Relaxed structures: Ga2Al3As3Sb2

One point defect at a time was put into Ga2Al3As3Sb2: Al-on-Sb antisite (next to 3 Al and 1 Ga); Al-on-Sb antisite (next to 4 Ga); As interstitial. The perfect cell has 30 atoms. Its lattice was held, and the atoms relaxed.

Ga2Al3As3Sb2 (P1), relaxed in PBEsol (VASP):
30
Lattice="6.2208 -3.5916 0 -6.222 -3.5937 0 0.0005 2.395 -16.9174" pbc="T T T"
Sb 0 -4.792 -14.525
Sb -2.073 -1.199 -14.525
Sb 2.074 -1.199 -14.525
Ga -4.145 -2.398 -13.542
Ga 0.002 -2.397 -13.542
Ga 4.15 -2.397 -13.542
Sb -4.15 -2.394 -10.917
Sb -0.002 -2.393 -10.917
Sb 4.146 -2.393 -10.917
Al -2.075 -3.592 -9.89
Al 2.073 -3.592 -9.89
Al 0 0.001 -9.89
As -2.075 -3.594 -7.432
As 2.073 -3.593 -7.432
As -0.001 -0.001 -7.432
Al -0.001 -4.791 -6.673
Al -2.074 -1.199 -6.673
Al 2.073 -1.198 -6.673
As -0.001 -4.789 -4.211
As -2.074 -1.197 -4.211
As 2.073 -1.196 -4.211
Al -4.148 -2.395 -3.454
Al 0 -2.395 -3.454
Al 4.147 -2.394 -3.454
As -4.148 -2.395 -0.994
As 0 -2.394 -0.994
As 4.147 -2.393 -0.994
Ga -2.074 -3.592 -0.261
Ga 2.073 -3.591 -0.261
Ga 0 0.001 -0.261

A neutral Al-on-Sb antisite (next to 3 Al and 1 Ga) in Ga2Al3As3Sb2 (P1), 30-atom cell, spin-polarized, relaxed in PBEsol (VASP):
30
Lattice="6.2208 -3.5916 0 -6.222 -3.5937 0 0.0005 2.395 -16.9174" pbc="T T T"
Sb 0.013 -4.795 -14.528
Sb -2.088 -1.203 -14.528
Sb 2.073 -1.178 -14.531
Ga 0.001 -2.391 -13.557
Ga 4.146 -2.39 -13.559
Ga -4.148 -2.39 -13.508
Al -4.148 -2.414 -11.09
Sb 0.014 -2.391 -10.915
Sb 4.133 -2.39 -10.916
Al 2.074 -3.735 -9.868
Al -2.179 -3.51 -9.869
Al 0.105 0.084 -9.869
As -2.066 -3.602 -7.417
As 2.073 -3.597 -7.417
As -0.008 -0.009 -7.417
Al 0.006 -4.802 -6.659
Al -2.081 -1.209 -6.659
Al 2.074 -1.194 -6.673
As -0.001 -4.792 -4.2
As -2.074 -1.2 -4.2
As 2.073 -1.2 -4.215
Al -4.148 -2.402 -3.457
Al 0.003 -2.395 -3.456
Al 4.144 -2.394 -3.456
As -4.148 -2.403 -1.001
As 0.008 -2.387 -1.001
As 4.138 -2.386 -1.002
Ga -2.063 -3.584 -0.242
Ga 2.073 -3.601 -0.244
Ga -0.012 0.01 -0.242

A neutral Al-on-Sb antisite (next to 4 Ga) in Ga2Al3As3Sb2 (P1), 30-atom cell, spin-polarized, relaxed in PBEsol (VASP):
30
Lattice="6.2208 -3.5916 0 -6.222 -3.5937 0 0.0005 2.395 -16.9174" pbc="T T T"
Al 0 -4.8 -14.642
Sb -2.077 -1.193 -14.499
Sb 2.071 -1.201 -14.499
Ga -0.008 -2.549 -13.535
Ga -4.278 -2.323 -13.535
Ga 4.279 -2.314 -13.534
Sb -4.133 -2.403 -10.924
Sb -0.001 -2.384 -10.925
Sb 4.132 -2.401 -10.923
Al -2.057 -3.604 -9.879
Al 2.056 -3.603 -9.881
Al 0.001 0.02 -9.889
As -2.074 -3.599 -7.423
As 2.073 -3.598 -7.425
As 0 -0.006 -7.435
Al 0 -4.799 -6.671
Al -2.071 -1.201 -6.673
Al 2.072 -1.201 -6.673
As 0 -4.795 -4.213
As -2.067 -1.192 -4.214
As 2.068 -1.192 -4.214
Al -4.139 -2.389 -3.461
Al 0 -2.401 -3.46
Al 4.14 -2.388 -3.46
As -4.15 -2.391 -1.009
As 0 -2.388 -1.008
As 4.151 -2.39 -1.008
Ga -2.074 -3.588 -0.255
Ga 2.074 -3.588 -0.254
Ga 0.002 0.006 -0.175

A neutral As interstitial in Ga2Al3As3Sb2 (P1), 30-atom cell, relaxed in PBEsol (VASP):
31
Lattice="6.2208 -3.5916 0 -6.222 -3.5937 0 0.0005 2.395 -16.9174" pbc="T T T"
Sb 2.116 -1.232 -14.772
Sb 0.004 -5.011 -14.644
Sb -2.18 -1.276 -14.593
Ga -0.036 -2.555 -14.044
Ga 4.098 -2.47 -13.638
Ga -4.171 -2.534 -13.506
Sb 0.914 -1.722 -11.832
Sb 4.119 -2.434 -10.978
Sb -4.24 -2.263 -10.848
Al -2.253 -3.652 -9.832
Al -0.044 -0.029 -9.754
Al 2.035 -3.509 -9.691
As -0.185 -2.499 -9.575
As -2.185 -3.607 -7.346
As 2.13 -3.577 -7.259
As -0.032 0.105 -7.308
Al -0.032 -4.701 -6.639
Al -2.052 -1.209 -6.603
Al 2.002 -1.179 -6.573
As -0.007 -4.772 -4.207
As -2.075 -1.213 -4.165
As 2.042 -1.208 -4.138
Al -4.167 -2.398 -3.479
Al 4.157 -2.392 -3.505
Al -0.024 -2.414 -3.438
As 4.198 -2.392 -1.071
As -4.16 -2.41 -1.038
As -0.013 -2.445 -1.016
Ga 2.126 -3.581 -0.46
Ga -2.106 -3.612 -0.312
Ga 0.01 -0.062 -0.349
